Computed properties of Ti2CuSn (P4/mmm)

The starting structure is a calculated one from the Alexandria database (agm001228131).

How was it computed?
r2SCAN: meta-GGA DFT (our DFT code), gave the structure
HSE06: hybrid DFT (our DFT code), relaxed for itself

Computing times, on virtual CPUs of a shared AMD EPYC server
Method | k-points | One run
r2SCAN (our DFT code) | 9×9×9 | 24 s on 1 CPU
LAK (VASP) | 9×9×9 | not given
HSE06 (our DFT code) | 7×7×7 | 37 s on 2 CPUs
HSE12s (our DFT code) | 7×7×7 | 37 s on 2 CPUs
PBEsol+DMFT (w2dynamics) | 14×14×12 | not given
One run is the wall time to compute the 4-atom cell from scratch, at fixed geometry with those k-points, plus any analysis of its bands, orbitals and charges, which differs between methods. DMFT's k-points and times are for primitive cells, which can have fewer atoms, and one run covers its bands and all the iterations of its loop.

The plasma energy is the unscreened one, from the bands' slopes on the Fermi surface, which was sampled on a fine grid of its own, and not on the k-mesh. It is not the plasmon's energy, which is shifted by transitions between bands. Among metals that have been measured, Drude fits to optical data mostly come within 10% of such values for simple and noble metals. They are up to about 40% lower for transition metals and their compounds, and lower still for strongly correlated ones. The mean over directions is a root mean square. The resistivity is only the part that phonons cause in a perfect, ordered crystal, by the Boltzmann equation with harmonic phonons and no thermal expansion. In tests, half of 74 compounds measured 1.1 to 2 times r2SCAN's value, or 1.2 to 2.1 times PBEsol's, in part from their defects. A quarter measured more, carbides often several times as much, and a few about a third less than was computed. The mean over directions is the inverse of the mean conductivity, and is near a polycrystal's value. HSE06 tends to make a metal's bands too wide and its moments too large, so a GGA is often nearer to measurement.

Where are the atoms?
The crystal is tetragonal (P4/mmm). Its primitive cell in POSCAR format:
Ti2CuSn
1.0
3.9716 0 0
0 3.9716 0
0 0 4.165
Ti Cu Sn
2 1 1
Direct
0 0.5 0.5
0.5 0 0.5
0 0 0
0.5 0.5 0

What is known of its stability?
At 0 K, r2SCAN finds no imaginary vibration in a supercell of 108 atoms.

What does the calculation predict?
Formation energy (eV/atom): r2SCAN gives −0.254, HSE06 gives −0.239
Volume per atom (Å³): r2SCAN gives 16.42, HSE06 gives 16.50
Resistivity from phonons at 300 K (mean over directions), in μΩ cm: r2SCAN gives 24.0
Drude plasma energy (mean over directions), in eV: r2SCAN gives 4.41

It has no band gap in r2SCAN, and the states at the Fermi level are mainly Ti d. It has none in HSE06 or HSE12s either. Dynamical mean-field theory (PBEsol+DMFT in w2dynamics; U = 3.7 eV and J = 0.57 eV on Ti d) describes the paramagnet at 600 K. Such results depend on U and J. The paramagnet is a Fermi liquid. It has a mass enhancement of 1.4 and no large unscreened d moment.